Monoclinic Pb4NF4Cl from first principles

This crystal was derived from Sn4NF4Cl (Cm; itself made from Sn2OF2 by substitution) by replacing Sn by Pb.

Our DFT code relaxed the cell in rVV10, with our DFT code's soft PAW datasets, plane waves to 420 eV, Gaussian smearing of 0.02 eV. That geometry also served for the hybrid HSE06@PBE (GPAW).

Computing times, on virtual CPUs of a shared Intel Xeon (Granite Rapids) server
Method | k-points | One run
rVV10 (our DFT code) | 4×4×5 | 2.2 min on 1 CPU
r2SCAN+rVV10+SOC (our DFT code) | 4×4×5 | 6 min on 2 CPUs
HSE06@PBE (GPAW) | 2×2×3 | not given
One run is the wall time to compute the 10-atom cell from scratch, at fixed geometry with those k-points, plus any analysis of its bands, orbitals and charges, which differs between methods.

An atom moved by 1.2 Å as the cell relaxed, so its bonds may not be those that it was built with. The cell's proportions changed by 30% as it relaxed. The HSE06@PBE k-mesh misses a band edge, which was reached by a step of 0.12 eV along the rVV10 bands. Spin-orbit coupling is left out of the properties listed below, though the crystal holds Pb. In rVV10, the conduction edge lies off the points of symmetry and was only roughly located, which at times puts the electron mass 10% or more off. The geometry comes from the rVV10 functional, which tends to make lattice constants too large, by up to about 3%.

The crystal is monoclinic (Cm). Its primitive cell in POSCAR format:
Pb4NF4Cl
1.0
4.576 -4.0706 0.4257
4.576 4.0706 0.4257
-0.2503 0 5.9757
N F Cl Pb
1 4 1 4
Direct
0.3344 0.3344 0.3592
0.86 0.4607 0.1815
0.1678 0.5979 0.8516
0.4607 0.86 0.1815
0.5979 0.1678 0.8516
0.6638 0.6638 0.6318
0.2084 0.669 0.4498
0.669 0.2084 0.4498
0.2284 0.2284 0.0327
0.8096 0.8096 0.0106

Property | rVV10 | HSE06@PBE
Band gap (eV) | 1.82 | 2.72
Formation energy (eV/atom) | −1.478 | n/a
Volume per atom (Å³) | 22.35 | n/a
Harmonic-mean electron mass (m_e) | 0.697 | n/a

In rVV10 the gap is indirect; the valence edge is mainly N p; the conduction edge is mainly Pb p. Local-orbital LDA in the program SIESTA disagrees on the volume per atom, giving 19.74 Å³. Local-orbital rev-vdW-DF2 in the program CP2K has no result, as its relaxation didn't settle in 14 steps.

At 0 K, rVV10 finds no imaginary vibration at the zone centre.